Relaxed structures: BaSI

In BaSI, a fraction x of the S atoms was replaced by Se. Every composition used one cell of 12 atoms with 4 of these sites, and the atoms and the lattice relaxed.

BaSI (C2/m), relaxed in BEEF-vdW (VASP):
{"group": "C2/m", "cell": {"a": 8.073, "b": 6.341, "c": 9.093, "beta": 94.28}, "sites": [["Ba", "4i", 0.2032, 0, 0.7841], ["I", "4i", 0.2245, 0, 0.3656], ["S", "4g", 0, 0.3331, 0]]}

BaSI (C2/m), relaxed in PBEsol+D3 (GPAW):
{"group": "C2/m", "cell": {"a": 7.59, "b": 6.272, "c": 8.605, "beta": 92.81}, "sites": [["Ba", "4i", 0.2003, 0, 0.7773], ["I", "4i", 0.2413, 0, 0.367], ["S", "4g", 0, 0.3326, 0]]}

BaSI (C2/m), relaxed in r2SCAN+SOC (our DFT code):
{"group": "C2/m", "cell": {"a": 7.949, "b": 6.328, "c": 8.889, "beta": 93.48}, "sites": [["Ba", "4i", 0.2029, 0, 0.7818], ["I", "4i", 0.2269, 0, 0.3657], ["S", "4g", 0, 0.3336, 0]]}

BaSI (C2/m), relaxed in r2SCANh (our DFT code):
{"group": "C2/m", "cell": {"a": 7.951, "b": 6.319, "c": 8.882, "beta": 93.47}, "sites": [["Ba", "4i", 0.203, 0, 0.7818], ["I", "4i", 0.2263, 0, 0.3658], ["S", "4g", 0, 0.3338, 0]]}

BaSI (C2/m), relaxed in BLYP+D3 (SIESTA):
{"group": "C2/m", "cell": {"a": 7.923, "b": 6.39, "c": 8.852, "beta": 95.38}, "sites": [["Ba", "4i", 0.192, 0, 0.7778], ["I", "4i", 0.2439, 0, 0.3673], ["S", "4g", 0, 0.3288, 0]]}

Ba4SeS3I4 (C2), relaxed in PBEsol (our DFT code):
{"group": "C2", "cell": {"a": 18.641, "b": 6.277, "c": 7.836, "beta": 111.41}, "sites": [["Ba", "4c", 0.1113, 0.0063, 0.3109], ["Ba", "4c", 0.112, 0.4937, 0.8203], ["I", "4c", 0.1833, 0.9947, 0.9544], ["I", "4c", 0.1835, 0.5047, 0.4556], ["S", "2a", 0, 0.3311, 0], ["S", "2a", 0, 0.6658, 0], ["S", "2b", 0, 0.1807, 0.5], ["Se", "2b", 0, 0.8236, 0.5]]}

Ba4SeS3I4 (C2), relaxed in r2SCAN (our DFT code):
{"group": "C2", "cell": {"a": 19.131, "b": 6.342, "c": 8.027, "beta": 111.07}, "sites": [["Ba", "4c", 0.1103, 0.006, 0.3104], ["Ba", "4c", 0.1109, 0.494, 0.819], ["I", "4c", 0.1832, 0.9951, 0.959], ["I", "4c", 0.1834, 0.5042, 0.459], ["S", "2a", 0, 0.3315, 0], ["S", "2a", 0, 0.664, 0], ["S", "2b", 0, 0.1802, 0.5], ["Se", "2b", 0, 0.8257, 0.5]]}

Ba2SeSI2 (C2), relaxed in HSE06 (our DFT code):
{"group": "C2", "cell": {"a": 8.255, "b": 6.282, "c": 9.016, "beta": 94.43}, "sites": [["Ba", "4c", 0.2059, 0.9997, 0.7777], ["I", "4c", 0.211, 0.999, 0.3678], ["S", "2a", 0, 0.6796, 0], ["Se", "2a", 0, 0.323, 0]]}

Ba2SeSI2 (C2), relaxed in PBEsol (our DFT code):
{"group": "C2", "cell": {"a": 7.929, "b": 6.283, "c": 8.752, "beta": 93.72}, "sites": [["Ba", "4c", 0.2046, 0.9997, 0.7739], ["I", "4c", 0.2249, 0.9993, 0.3674], ["S", "2a", 0, 0.6796, 0], ["Se", "2a", 0, 0.3225, 0]]}

Ba2SeSI2 (C2), relaxed in r2SCAN (our DFT code):
{"group": "C2", "cell": {"a": 8.111, "b": 6.35, "c": 9.003, "beta": 93.9}, "sites": [["Ba", "4c", 0.2047, 0.9996, 0.7759], ["I", "4c", 0.2214, 0.9992, 0.3674], ["S", "2a", 0, 0.6784, 0], ["Se", "2a", 0, 0.3241, 0]]}

Ba2SeSI2 (C2), relaxed in BEEF-vdW (VASP):
{"group": "C2", "cell": {"a": 8.232, "b": 6.383, "c": 9.189, "beta": 94.74}, "sites": [["Ba", "4c", 0.2045, 0.9998, 0.7775], ["I", "4c", 0.2205, 0.9991, 0.3676], ["S", "2a", 0, 0.6793, 0], ["Se", "2a", 0, 0.3228, 0]]}

Ba2SeSI2 (C2), relaxed in PBEsol+D3 (GPAW):
{"group": "C2", "cell": {"a": 7.731, "b": 6.305, "c": 8.704, "beta": 93.46}, "sites": [["Ba", "4c", 0.2019, 0.9997, 0.7711], ["I", "4c", 0.2377, 0.9995, 0.3675], ["S", "2a", 0, 0.6788, 0], ["Se", "2a", 0, 0.323, 0]]}

Ba2SeSI2 (C2), relaxed in r2SCAN+SOC (our DFT code):
{"group": "C2", "cell": {"a": 8.11, "b": 6.35, "c": 9.003, "beta": 93.9}, "sites": [["Ba", "4c", 0.2046, 0.9995, 0.776], ["I", "4c", 0.2215, 0.9991, 0.3674], ["S", "2a", 0, 0.6786, 0], ["Se", "2a", 0, 0.3241, 0]]}

Ba2SeSI2 (C2), relaxed in r2SCANh (our DFT code):
{"group": "C2", "cell": {"a": 8.112, "b": 6.341, "c": 8.995, "beta": 93.9}, "sites": [["Ba", "4c", 0.2046, 0.9996, 0.7761], ["I", "4c", 0.2208, 0.9992, 0.3675], ["S", "2a", 0, 0.6781, 0], ["Se", "2a", 0, 0.3244, 0]]}

Ba2SeSI2 (C2), relaxed in BLYP+D3 (SIESTA):
{"group": "C2", "cell": {"a": 8.002, "b": 6.433, "c": 8.965, "beta": 95.84}, "sites": [["Ba", "4c", 0.1933, 0.9996, 0.7711], ["I", "4c", 0.2441, 0.9991, 0.3689], ["S", "2a", 0, 0.6833, 0], ["Se", "2a", 0, 0.3193, 0]]}

Ba4Se3SI4 (C2), relaxed in PBEsol (our DFT code):
{"group": "C2", "cell": {"a": 18.86, "b": 6.279, "c": 8.014, "beta": 111.09}, "sites": [["Ba", "4c", 0.1137, 0.9936, 0.3158], ["Ba", "4c", 0.1148, 0.5059, 0.8252], ["I", "4c", 0.1838, 0.0048, 0.9621], ["I", "4c", 0.1843, 0.4946, 0.4641], ["S", "2a", 0, 0.6811, 0], ["Se", "2a", 0, 0.3233, 0], ["Se", "2b", 0, 0.1883, 0.5], ["Se", "2b", 0, 0.8097, 0.5]]}

Ba4Se3SI4 (C2), relaxed in r2SCAN (our DFT code):
{"group": "C2", "cell": {"a": 19.347, "b": 6.356, "c": 8.185, "beta": 110.86}, "sites": [["Ba", "4c", 0.1128, 0.9939, 0.315], ["Ba", "4c", 0.1137, 0.5055, 0.8236], ["I", "4c", 0.1839, 0.004, 0.9651], ["I", "4c", 0.1843, 0.4951, 0.4657], ["S", "2a", 0, 0.6802, 0], ["Se", "2a", 0, 0.3257, 0], ["Se", "2b", 0, 0.1858, 0.5], ["Se", "2b", 0, 0.8111, 0.5]]}

BaSeI (C2/m), relaxed in HSE06 (our DFT code):
{"group": "C2/m", "cell": {"a": 8.412, "b": 6.277, "c": 9.155, "beta": 94.83}, "sites": [["Ba", "4i", 0.2084, 0, 0.7728], ["I", "4i", 0.2046, 0, 0.3698], ["Se", "4g", 0, 0.3108, 0]]}

BaSeI (C2/m), relaxed in PBEsol (our DFT code):
{"group": "C2/m", "cell": {"a": 8.105, "b": 6.268, "c": 8.897, "beta": 94.28}, "sites": [["Ba", "4i", 0.2078, 0, 0.7692], ["I", "4i", 0.2164, 0, 0.3689], ["Se", "4g", 0, 0.3101, 0]]}

BaSeI (C2/m), relaxed in r2SCAN (our DFT code):
{"group": "C2/m", "cell": {"a": 8.262, "b": 6.358, "c": 9.127, "beta": 94.31}, "sites": [["Ba", "4i", 0.2072, 0, 0.771], ["I", "4i", 0.2156, 0, 0.369], ["Se", "4g", 0, 0.3125, 0]]}

BaSeI (C2/m), relaxed in BEEF-vdW (VASP):
{"group": "C2/m", "cell": {"a": 8.371, "b": 6.413, "c": 9.293, "beta": 95.17}, "sites": [["Ba", "4i", 0.2064, 0, 0.7718], ["I", "4i", 0.2169, 0, 0.3695], ["Se", "4g", 0, 0.3112, 0]]}

BaSeI (C2/m), relaxed in r2SCAN+SOC (our DFT code):
{"group": "C2/m", "cell": {"a": 8.259, "b": 6.36, "c": 9.127, "beta": 94.31}, "sites": [["Ba", "4i", 0.2072, 0, 0.7711], ["I", "4i", 0.2159, 0, 0.369], ["Se", "4g", 0, 0.3124, 0]]}

BaSeI (C2/m), relaxed in r2SCANh (our DFT code):
{"group": "C2/m", "cell": {"a": 8.264, "b": 6.348, "c": 9.122, "beta": 94.28}, "sites": [["Ba", "4i", 0.2072, 0, 0.7712], ["I", "4i", 0.2149, 0, 0.3691], ["Se", "4g", 0, 0.3128, 0]]}

BaSeI (C2/m), relaxed in BLYP+D3 (SIESTA):
{"group": "C2/m", "cell": {"a": 8.074, "b": 6.48, "c": 9.056, "beta": 96.18}, "sites": [["Ba", "4i", 0.1948, 0, 0.7654], ["I", "4i", 0.2448, 0, 0.37], ["Se", "4g", 0, 0.3092, 0]]}
